Relaxed structures: CuAlSTe

In CuAlSTe, a fraction x of the Cu atoms was replaced by Ag. Every composition used one cell of 8 atoms with 2 of these sites, and the atoms and the lattice relaxed.

CuAlSTe (Cc), relaxed in HSE06 (VASP):
{"group": "Cc", "cell": {"a": 8.05, "b": 8.05, "c": 6.814, "beta": 124.72}, "sites": [["Al", "4a", 0.4564, 0.1062, 0.0015], ["Cu", "4a", 0.4998, 0.3501, 0.4998], ["S", "4a", 0.3524, 0.1184, 0.251], ["Te", "4a", 0.3498, 0.3771, 0.7504]]}

CuAlSTe (Cc), relaxed in PBEsol (GPAW):
{"group": "Cc", "cell": {"a": 7.95, "b": 7.944, "c": 6.807, "beta": 124.66}, "sites": [["Al", "4a", 0.455, 0.106, 0.0014], ["Cu", "4a", 0.0006, 0.1509, 0], ["S", "4a", 0.3482, 0.1239, 0.2512], ["Te", "4a", 0.3544, 0.3811, 0.7499]]}

CuAlSTe (Cc), relaxed in GAM (VASP):
{"group": "Cc", "cell": {"a": 8.236, "b": 8.249, "c": 6.926, "beta": 124.94}, "sites": [["Al", "4a", 0.4567, 0.1054, 0.0014], ["Cu", "4a", 0.4971, 0.3514, 0.4996], ["S", "4a", 0.3568, 0.1141, 0.2507], ["Te", "4a", 0.3477, 0.3738, 0.751]]}

CuAlSTe (Cc), relaxed in WC (SIESTA):
{"group": "Cc", "cell": {"a": 7.963, "b": 7.956, "c": 6.835, "beta": 124.53}, "sites": [["Al", "4a", 0.4543, 0.1074, 0.0015], ["Cu", "4a", 0.0032, 0.1552, 0.0001], ["S", "4a", 0.3472, 0.123, 0.2514], ["Te", "4a", 0.3537, 0.3822, 0.7497]]}

CuAgAl2S2Te2 (P1), relaxed in PBEsol (GPAW):
8
Lattice="4.0667 -4.0686 -0.0035 4.0837 4.0857 0.0502 -3.9353 0.029 5.6202" pbc="T T T"
Ag 4.064 -2.816 0.005
Te 0.223 -1.064 1.446
S 4.346 -0.864 1.521
Al 2.452 -0.857 2.82
Cu 2.122 2.887 2.855
Te -1.655 0.977 4.176
S 2.245 1.009 4.157
Al 0.504 0.908 5.644

CuAgAl2S2Te2 (P1), relaxed in r2SCAN (VASP):
8
Lattice="4.1019 -4.1104 -0.0036 4.1281 4.1366 0.0646 -3.9638 0.035 5.6098" pbc="T T T"
Ag 4.09 -2.833 0.007
Te 0.255 -1.097 1.436
S 4.375 -0.835 1.536
Al 2.48 -0.86 2.818
Cu 2.165 2.927 2.869
Te -1.641 1.013 4.172
S 2.242 0.995 4.153
Al 0.514 0.927 5.644

CuAgAl2S2Te2 (P1), relaxed in GAM (VASP):
8
Lattice="4.2344 -4.2538 0.0124 4.2635 4.2827 0.0702 -4.0784 0.0277 5.6472" pbc="T T T"
Ag 4.275 -2.993 0.03
Te 0.306 -1.183 1.464
S 4.448 -0.809 1.547
Al 2.562 -0.869 2.857
Cu 2.237 3.032 2.881
S 2.28 0.978 4.205
Te -1.634 1.106 4.188
Al 0.534 0.955 5.692

CuAgAl2S2Te2 (P1), relaxed in WC (SIESTA):
8
Lattice="4.0687 -4.0756 -0.0092 4.0971 4.1041 0.0586 -3.9411 0.0332 5.6387" pbc="T T T"
Te 0.227 -1.048 1.435
S 4.369 -0.844 1.539
Al 2.457 -0.875 2.824
Cu 2.125 2.865 2.877
Te -1.655 0.967 4.196
S 2.255 0.998 4.172
Ag 0.105 -2.728 5.636
Al 0.51 0.935 5.667

AgAlSTe (Cc), relaxed in HSE06 (VASP):
{"group": "Cc", "cell": {"a": 8.568, "b": 8.59, "c": 6.872, "beta": 125.64}, "sites": [["Ag", "4a", 0.4982, 0.3552, 0.4992], ["Al", "4a", 0.4601, 0.1076, 0.0014], ["S", "4a", 0.3667, 0.1008, 0.2507], ["Te", "4a", 0.3333, 0.3632, 0.7513]]}

AgAlSTe (Cc), relaxed in PBEsol (GPAW):
{"group": "Cc", "cell": {"a": 8.408, "b": 8.422, "c": 6.885, "beta": 125.23}, "sites": [["Ag", "4a", 0.4983, 0.3517, 0.4994], ["Al", "4a", 0.4594, 0.108, 0.0015], ["S", "4a", 0.3615, 0.1053, 0.2498], ["Te", "4a", 0.339, 0.3686, 0.752]]}

AgAlSTe (Cc), relaxed in WC (SIESTA):
{"group": "Cc", "cell": {"a": 8.419, "b": 8.475, "c": 6.895, "beta": 125.48}, "sites": [["Ag", "4a", 0.4973, 0.3395, 0.4994], ["Al", "4a", 0.4609, 0.1115, 0.0014], ["S", "4a", 0.3579, 0.0998, 0.2445], ["Te", "4a", 0.3422, 0.3734, 0.7574]]}
